Relaxed structures: Ba2SeTe

In Ba2SeTe, a fraction x of the Se atoms was replaced by S. Every composition used one cell of 8 atoms with 2 of these sites, and the atoms and the lattice relaxed.

Ba2SeTe (Pmmn), relaxed in r2SCAN (VASP):
{"group": "Pmmn", "origin": 2, "cell": {"a": 4.826, "b": 6.88, "c": 9.711}, "sites": [["Ba", "2a", 0.25, 0.25, 0.3616], ["Ba", "2a", 0.25, 0.25, 0.8871], ["Se", "2b", 0.25, 0.75, 0.8787], ["Te", "2b", 0.25, 0.75, 0.3735]]}

Ba2SeTe (Pmmn), relaxed in PBEsol (VASP):
{"group": "Pmmn", "origin": 2, "cell": {"a": 4.75, "b": 6.772, "c": 9.561}, "sites": [["Ba", "2a", 0.25, 0.25, 0.3615], ["Ba", "2a", 0.25, 0.25, 0.8867], ["Se", "2b", 0.25, 0.75, 0.8786], ["Te", "2b", 0.25, 0.75, 0.3742]]}

Ba2SeTe (Pmmn), relaxed in SCAN (VASP):
{"group": "Pmmn", "origin": 2, "cell": {"a": 4.817, "b": 6.869, "c": 9.703}, "sites": [["Ba", "2a", 0.25, 0.25, 0.3614], ["Ba", "2a", 0.25, 0.25, 0.8878], ["Se", "2b", 0.25, 0.75, 0.8786], ["Te", "2b", 0.25, 0.75, 0.373]]}

Ba4SeSTe2 (Pmm2), relaxed in PBEsol (VASP):
{"group": "Pmm2", "cell": {"a": 4.698, "b": 6.735, "c": 9.5}, "sites": [["Ba", "1a", 0, 0, 0.1137], ["Ba", "1a", 0, 0, 0.6388], ["Ba", "1d", 0.5, 0.5, 0.3538], ["Ba", "1d", 0.5, 0.5, 0.8938], ["S", "1b", 0, 0.5, 0.1205], ["Se", "1c", 0.5, 0, 0.8802], ["Te", "1b", 0, 0.5, 0.6254], ["Te", "1c", 0.5, 0, 0.3739]]}

Ba4SeSTe2 (Pmm2), relaxed in SCAN (VASP):
{"group": "Pmm2", "cell": {"a": 4.766, "b": 6.832, "c": 9.639}, "sites": [["Ba", "1a", 0, 0, 0.1125], ["Ba", "1a", 0, 0, 0.6387], ["Ba", "1d", 0.5, 0.5, 0.3535], ["Ba", "1d", 0.5, 0.5, 0.8945], ["S", "1b", 0, 0.5, 0.1207], ["Se", "1c", 0.5, 0, 0.8805], ["Te", "1b", 0, 0.5, 0.6267], ["Te", "1c", 0.5, 0, 0.3729]]}

Ba2STe (Pmmn), relaxed in r2SCAN (VASP):
{"group": "Pmmn", "origin": 2, "cell": {"a": 4.721, "b": 6.804, "c": 9.576}, "sites": [["Ba", "2a", 0.25, 0.25, 0.3539], ["Ba", "2a", 0.25, 0.25, 0.8936], ["S", "2b", 0.25, 0.75, 0.8816], ["Te", "2b", 0.25, 0.75, 0.3732]]}

Ba2STe (Pmmn), relaxed in PBEsol (VASP):
{"group": "Pmmn", "origin": 2, "cell": {"a": 4.645, "b": 6.697, "c": 9.433}, "sites": [["Ba", "2a", 0.25, 0.25, 0.3533], ["Ba", "2a", 0.25, 0.25, 0.8932], ["S", "2b", 0.25, 0.75, 0.8817], ["Te", "2b", 0.25, 0.75, 0.3744]]}
